Relaxed structures: PdNi3Ge2Si2

In PdNi3Ge2Si2, every Ni atom was replaced by Co, Ru or Ir. Each began in the structure of PdNi3Ge2Si2, and the atoms and the lattice relaxed within its symmetry.

PdRu3Ge2Si2 (Pm), held on the lattice of PdNi3Ge2Si2, relaxed in PBE (VASP):
{"group": "Pm", "cell": {"a": 5.409, "b": 3.437, "c": 5.911, "beta": 90.29}, "sites": [["Ge", "1a", 0.6758, 0, 0.9192], ["Ge", "1b", 0.328, 0.5, 0.0725], ["Pd", "1a", 0.013, 0, 0.2029], ["Ru", "1a", 0.5182, 0, 0.3198], ["Ru", "1b", 0.4795, 0.5, 0.6796], ["Ru", "1b", 0.9862, 0.5, 0.795], ["Si", "1a", 0.1792, 0, 0.5843], ["Si", "1b", 0.8201, 0.5, 0.4267]]}
